Crystal record: Ti2In2N (R-3m)

The starting structure is a calculated one from the Alexandria database (agm005844909).

Method
Structure relaxed by r2SCAN in our DFT code. Also run on that structure: the hybrid HSE06 (our DFT code). Relaxed separately: PBEsol (our DFT code) and the machine-learned potential PET-OMAD-S.

Computing times, on virtual CPUs of a shared Intel Xeon server
Method | k-points | One run
r2SCAN (our DFT code) | 13×13×13 | 1.9 min on 2 CPUs
r2SCAN (VASP) | 13×13×13 | not given
PBEsol (our DFT code) | 13×13×13 | 2.3 min on 1 CPU
r2SCAN+rVV10 (our DFT code) | 13×13×13 | 2.8 min on 1 CPU
HSE06 (our DFT code) | 12×12×12 | 1.8 min on 16 CPUs
HISS (our DFT code) | 12×12×12 | 1.7 min on 16 CPUs
PET-OMAD-S | n/a | under 1 s on 1 CPU
One run is the wall time to compute the 5-atom cell from scratch, at fixed geometry with those k-points, plus any analysis of its bands, orbitals and charges, which differs between methods.

HSE06 tends to make a metal's bands too wide and its moments too large, so a GGA is often nearer to measurement. The density of states is a broadened average over interpolated bands, and can be 20% or more from the value at the Fermi level itself.

Structure
The crystal is trigonal (R-3m). Its primitive cell in POSCAR format:
Ti2In2N
1.0
-3.1308 0 0
-1.5654 -2.7114 0
-1.5654 0.9038 9.6876
N Ti In
1 2 2
Direct
0 0 0
0.4077 0.2961 0.8884
0.5923 0.7039 0.1116
0.0973 0.4514 0.3541
0.9027 0.5486 0.6459

Properties
Property | Method and value
Formation energy (eV/atom) | r2SCAN gives −0.939, PBEsol gives −0.934, PET-OMAD-S gives −0.980
Volume per atom (Å³) | r2SCAN gives 16.45, PBEsol gives 16.13, PET-OMAD-S gives 16.03
Bulk modulus (GPa) | PBEsol gives 113, PET-OMAD-S gives 112
Density of states at E_F (states/eV per atom) | r2SCAN gives 0.53, HSE06 gives 0.42, PBEsol gives 0.54
Shear modulus (GPa) | PBEsol gives 57, PET-OMAD-S gives 72
Debye temperature from elasticity (K) | PBEsol gives 374, PET-OMAD-S gives 418
Highest phonon at Γ (cm⁻¹) | PBEsol gives 590, PET-OMAD-S gives 586

It has no band gap in r2SCAN, and the states at the Fermi level are mainly Ti d. It has none in HSE06 or HISS either.

Stability
At 0 K, PBEsol finds no imaginary vibration at the zone centre.